Relaxed structures: CaLaS2

Films of CaLaS2 with (110) faces were cut to different thicknesses. Each has the bulk's composition, and bare surfaces. Indices refer to the conventional cell of the ordered crystal (P4/mmm). On the cubic axes of the simpler crystal in which Ca and La aren't told apart, (110) is of the type {100}. The in-plane lattice was held at the bulk's, and all atoms relaxed.

CaLaS2 (P4/mmm), relaxed in PBEsol:
{"group": "P4/mmm", "cell": {"a": 4.051, "c": 5.745}, "sites": [["Ca", "1a", 0, 0, 0], ["La", "1d", 0.5, 0.5, 0.5], ["S", "1b", 0, 0, 0.5], ["S", "1c", 0.5, 0.5, 0]]}

CaLaS2 (P4/mmm), relaxed in r2SCAN+SOC:
{"group": "P4/mmm", "cell": {"a": 4.102, "c": 5.822}, "sites": [["Ca", "1a", 0, 0, 0], ["La", "1d", 0.5, 0.5, 0.5], ["S", "1b", 0, 0, 0.5], ["S", "1c", 0.5, 0.5, 0]]}

The (110) surface of CaLaS2 (P4/mmm), 8.6 Å film, relaxed in r2SCAN:
12
Lattice="5.8228 0 0 0 5.8017 0 0 0 18.7286" pbc="T T F"
S 2.911 2.901 6.343
S 0 0 6.477
La 2.911 0 6.583
Ca 0 2.901 6.606
Ca 0 0 9.364
S 2.911 0 9.364
S 0 2.901 9.364
La 2.911 2.901 9.364
La 2.911 0 12.146
Ca 0 2.901 12.122
S 0 0 12.252
S 2.911 2.901 12.386

The (110) surface of CaLaS2 (P4/mmm), 8.6 Å film, relaxed in PBEsol:
12
Lattice="5.7449 0 0 0 5.7284 0 0 0 18.7286" pbc="T T F"
S 2.872 2.864 6.387
S 0 0 6.504
La 2.872 0 6.61
Ca 0 2.864 6.641
Ca 0 0 9.364
S 2.872 0 9.364
S 0 2.864 9.364
La 2.872 2.864 9.364
La 2.872 0 12.118
Ca 0 2.864 12.088
S 0 0 12.225
S 2.872 2.864 12.342

The (110) surface of CaLaS2 (P4/mmm), 8.6 Å film, relaxed in r2SCAN+SOC:
12
Lattice="5.8221 0 0 0 5.8012 0 0 0 18.7286" pbc="T T F"
S 2.911 2.901 6.342
S 0 0 6.477
La 2.911 0 6.583
Ca 0 2.901 6.606
Ca 0 0 9.364
S 2.911 0 9.364
S 0 2.901 9.364
La 2.911 2.901 9.364
La 2.911 0 12.146
Ca 0 2.901 12.122
S 0 0 12.252
S 2.911 2.901 12.386

The (110) surface of CaLaS2 (P4/mmm), 11.5 Å film, relaxed in r2SCAN:
16
Lattice="5.8228 0 0 0 5.8017 0 0 0 21.5929" pbc="T T F"
S 2.911 2.901 6.329
S 0 0 6.481
La 2.911 0 6.573
Ca 0 2.901 6.622
S 2.911 0 9.334
Ca 0 0 9.366
S 0 2.901 9.377
La 2.911 2.901 9.37
S 0 0 12.216
La 2.911 0 12.223
Ca 0 2.901 12.227
S 2.911 2.901 12.259
Ca 0 0 14.971
La 2.911 2.901 15.02
S 0 2.901 15.112
S 2.911 0 15.263

The (110) surface of CaLaS2 (P4/mmm), 11.5 Å film, relaxed in PBEsol:
16
Lattice="5.7449 0 0 0 5.7284 0 0 0 21.5929" pbc="T T F"
S 2.872 2.864 6.392
S 0 0 6.524
La 2.872 0 6.617
Ca 0 2.864 6.676
Ca 0 0 9.382
S 2.872 0 9.351
S 0 2.864 9.398
La 2.872 2.864 9.388
S 0 0 12.195
La 2.872 0 12.205
Ca 0 2.864 12.211
S 2.872 2.864 12.242
Ca 0 0 14.917
La 2.872 2.864 14.976
S 0 2.864 15.069
S 2.872 0 15.201

The (110) surface of CaLaS2 (P4/mmm), 11.5 Å film, relaxed in r2SCAN+SOC:
16
Lattice="5.8221 0 0 0 5.8012 0 0 0 21.5929" pbc="T T F"
S 2.911 2.901 6.329
S 0 0 6.48
La 2.911 0 6.573
Ca 0 2.901 6.621
S 2.911 0 9.334
Ca 0 0 9.366
S 0 2.901 9.377
La 2.911 2.901 9.37
S 0 0 12.216
La 2.911 0 12.223
Ca 0 2.901 12.227
S 2.911 2.901 12.259
Ca 0 0 14.972
La 2.911 2.901 15.02
S 0 2.901 15.112
S 2.911 0 15.264

The (110) surface of CaLaS2 (P4/mmm), 14.3 Å film, relaxed in r2SCAN:
20
Lattice="5.8228 0 0 0 5.8017 0 0 0 24.4572" pbc="T T F"
S 2.911 2.901 6.289
S 0 0 6.465
La 2.911 0 6.539
Ca 0 2.901 6.584
Ca 0 0 9.345
S 2.911 0 9.331
La 2.911 2.901 9.296
S 0 2.901 9.357
S 0 0 12.229
La 2.911 0 12.229
Ca 0 2.901 12.229
S 2.911 2.901 12.229
Ca 0 0 15.112
S 2.911 0 15.127
S 0 2.901 15.101
La 2.911 2.901 15.161
La 2.911 0 17.919
Ca 0 2.901 17.873
S 0 0 17.992
S 2.911 2.901 18.168

The (110) surface of CaLaS2 (P4/mmm), 14.3 Å film, relaxed in PBEsol:
20
Lattice="5.7449 0 0 0 5.7284 0 0 0 24.4572" pbc="T T F"
S 2.872 2.864 6.369
S 0 0 6.529
La 2.872 0 6.602
Ca 0 2.864 6.658
La 2.872 2.864 9.338
Ca 0 0 9.38
S 2.872 0 9.365
S 0 2.864 9.397
S 0 0 12.229
La 2.872 0 12.229
Ca 0 2.864 12.229
S 2.872 2.864 12.229
Ca 0 0 15.077
S 2.872 0 15.092
S 0 2.864 15.06
La 2.872 2.864 15.119
Ca 0 2.864 17.799
S 0 0 17.929
La 2.872 0 17.855
S 2.872 2.864 18.088

The (110) surface of CaLaS2 (P4/mmm), 14.3 Å film, relaxed in r2SCAN+SOC:
20
Lattice="5.8221 0 0 0 5.8012 0 0 0 24.4572" pbc="T T F"
S 2.911 2.901 6.289
S 0 0 6.465
La 2.911 0 6.538
Ca 0 2.901 6.583
Ca 0 0 9.345
S 2.911 0 9.331
La 2.911 2.901 9.296
S 0 2.901 9.356
S 0 0 12.229
La 2.911 0 12.229
Ca 0 2.901 12.229
S 2.911 2.901 12.229
Ca 0 0 15.112
S 2.911 0 15.127
S 0 2.901 15.101
La 2.911 2.901 15.161
La 2.911 0 17.919
Ca 0 2.901 17.874
S 0 0 17.992
S 2.911 2.901 18.169

The (110) surface of CaLaS2 (P4/mmm), 17.2 Å film, relaxed in r2SCAN:
24
Lattice="5.8228 0 0 0 5.8017 0 0 0 27.3215" pbc="T T F"
S 2.911 2.901 6.282
S 0 0 6.444
La 2.911 0 6.526
Ca 0 2.901 6.581
Ca 0 0 9.327
S 2.911 0 9.303
La 2.911 2.901 9.301
S 0 2.901 9.351
S 0 0 12.217
La 2.911 0 12.183
Ca 0 2.901 12.221
S 2.911 2.901 12.226
Ca 0 0 15.101
S 2.911 0 15.096
S 0 2.901 15.104
La 2.911 2.901 15.138
S 0 0 17.971
La 2.911 0 18.021
Ca 0 2.901 17.995
S 2.911 2.901 18.019
Ca 0 0 20.741
La 2.911 2.901 20.795
S 0 2.901 20.878
S 2.911 0 21.04

The (110) surface of CaLaS2 (P4/mmm), 17.2 Å film, relaxed in PBEsol:
24
Lattice="5.7449 0 0 0 5.7284 0 0 0 27.3215" pbc="T T F"
S 2.872 2.864 6.379
S 0 0 6.526
La 2.872 0 6.608
Ca 0 2.864 6.672
Ca 0 0 9.381
S 2.872 0 9.356
S 0 2.864 9.408
La 2.872 2.864 9.356
S 0 0 12.235
La 2.872 0 12.203
Ca 0 2.864 12.239
S 2.872 2.864 12.242
Ca 0 0 15.082
S 2.872 0 15.079
S 0 2.864 15.087
La 2.872 2.864 15.118
S 0 0 17.914
Ca 0 2.864 17.941
La 2.872 0 17.966
S 2.872 2.864 17.966
Ca 0 0 20.65
La 2.872 2.864 20.714
S 0 2.864 20.796
S 2.872 0 20.942

The (110) surface of CaLaS2 (P4/mmm), 17.2 Å film, relaxed in r2SCAN+SOC:
24
Lattice="5.8221 0 0 0 5.8012 0 0 0 27.3215" pbc="T T F"
S 2.911 2.901 6.282
S 0 0 6.444
La 2.911 0 6.526
Ca 0 2.901 6.58
Ca 0 0 9.327
S 2.911 0 9.303
La 2.911 2.901 9.301
S 0 2.901 9.35
S 0 0 12.217
La 2.911 0 12.183
Ca 0 2.901 12.221
S 2.911 2.901 12.226
Ca 0 0 15.101
S 2.911 0 15.096
S 0 2.901 15.104
La 2.911 2.901 15.139
S 0 0 17.971
La 2.911 0 18.021
Ca 0 2.901 17.995
S 2.911 2.901 18.019
Ca 0 0 20.741
La 2.911 2.901 20.796
S 0 2.901 20.878
S 2.911 0 21.04
